Relaxed structures: InAl2NAs2

Superlattices of InAl2NAs2 and InAl2NP2 were built with (11-20) interfaces. Each has n planes of As and then n of P, and n was varied. Indices refer to the conventional cell of the ordered crystal (P3m1). Each stands free: its atoms and lattice relaxed, so the two kinds of layer share one in-plane lattice. The two pure crystals are given unstrained, in the same structure.

InAl2NAs2 (P3m1), relaxed in PBEsol (VASP):
{"group": "P3m1", "cell": {"a": 3.854, "c": 9.378}, "sites": [["Al", "1a", 0, 0, 0.9931], ["Al", "1b", "1/3", "2/3", 0.6329], ["As", "1a", 0, 0, 0.7328], ["As", "1c", "2/3", "1/3", 0.0894], ["In", "1c", "2/3", "1/3", 0.3685], ["N", "1b", "1/3", "2/3", 0.4332]]}

InAl2NAs2 (P3m1), relaxed in revTPSS (VASP):
{"group": "P3m1", "cell": {"a": 3.869, "c": 9.377}, "sites": [["Al", "1a", 0, 0, 0.993], ["Al", "1b", "1/3", "2/3", 0.6335], ["As", "1a", 0, 0, 0.7324], ["As", "1c", "2/3", "1/3", 0.0883], ["In", "1c", "2/3", "1/3", 0.3689], ["N", "1b", "1/3", "2/3", 0.4339]]}

InAl2NAsP (Pm), 1 + 1 superlattice, relaxed in PBEsol (VASP):
{"group": "Pm", "cell": {"a": 6.586, "b": 3.799, "c": 9.258, "beta": 90.01}, "sites": [["Al", "1a", 0.3282, 0, 0.3638], ["Al", "1a", 0.9922, 0, 0.0131], ["Al", "1b", 0.5075, 0.5, 0.0008], ["Al", "1b", 0.838, 0.5, 0.3645], ["As", "1b", 0.165, 0.5, 0.9145], ["As", "1b", 0.5017, 0.5, 0.263], ["In", "1a", 0.6674, 0, 0.6343], ["In", "1b", 0.1659, 0.5, 0.634], ["N", "1a", 0.3332, 0, 0.5664], ["N", "1b", 0.8335, 0.5, 0.5667], ["P", "1a", 0.6686, 0, 0.9102], ["P", "1a", 0.9986, 0, 0.2688]]}

InAl2NAsP (Pm), 1 + 1 superlattice, relaxed in revTPSS (VASP):
{"group": "Pm", "cell": {"a": 6.616, "b": 3.816, "c": 9.263, "beta": 90.02}, "sites": [["Al", "1a", 0.3282, 0, 0.3632], ["Al", "1a", 0.9923, 0, 0.013], ["Al", "1b", 0.5073, 0.5, 0.0012], ["Al", "1b", 0.8381, 0.5, 0.3639], ["As", "1b", 0.1651, 0.5, 0.9155], ["As", "1b", 0.5017, 0.5, 0.2637], ["In", "1a", 0.6673, 0, 0.6337], ["In", "1b", 0.166, 0.5, 0.6338], ["N", "1a", 0.3331, 0, 0.5656], ["N", "1b", 0.8336, 0.5, 0.5658], ["P", "1a", 0.6685, 0, 0.9116], ["P", "1a", 0.9987, 0, 0.2691]]}

InAl2NAsP (Pc), 2 + 2 superlattice, relaxed in PBEsol (VASP):
{"group": "Pc", "cell": {"a": 9.259, "b": 7.613, "c": 6.573, "beta": 90.05}, "sites": [["Al", "2a", 0.004, 0.1314, 0.9929], ["Al", "2a", 0.0099, 0.3812, 0.5055], ["Al", "2a", 0.3642, 0.3814, 0.1708], ["Al", "2a", 0.3643, 0.132, 0.6631], ["As", "2a", 0.2661, 0.1268, 0.0019], ["As", "2a", 0.9116, 0.1286, 0.3336], ["In", "2a", 0.6308, 0.1251, 0.332], ["In", "2a", 0.6372, 0.3754, 0.8344], ["N", "2a", 0.5665, 0.1278, 0.6662], ["N", "2a", 0.5667, 0.3776, 0.1672], ["P", "2a", 0.2657, 0.3775, 0.4999], ["P", "2a", 0.913, 0.379, 0.8324]]}

InAl2NP2 (P3m1), relaxed in r2SCAN (VASP):
{"group": "P3m1", "cell": {"a": 3.758, "c": 9.135}, "sites": [["Al", "1a", 0, 0, 0.9927], ["Al", "1b", "1/3", "2/3", 0.6397], ["In", "1c", "2/3", "1/3", 0.3629], ["N", "1b", "1/3", "2/3", 0.4351], ["P", "1a", 0, 0, 0.7349], ["P", "1c", "2/3", "1/3", 0.0847]]}

InAl2NP2 (P3m1), relaxed in revTPSS (VASP):
{"group": "P3m1", "cell": {"a": 3.77, "c": 9.144}, "sites": [["Al", "1a", 0, 0, 0.9926], ["Al", "1b", "1/3", "2/3", 0.6399], ["In", "1c", "2/3", "1/3", 0.3635], ["N", "1b", "1/3", "2/3", 0.4349], ["P", "1a", 0, 0, 0.7346], ["P", "1c", "2/3", "1/3", 0.0845]]}
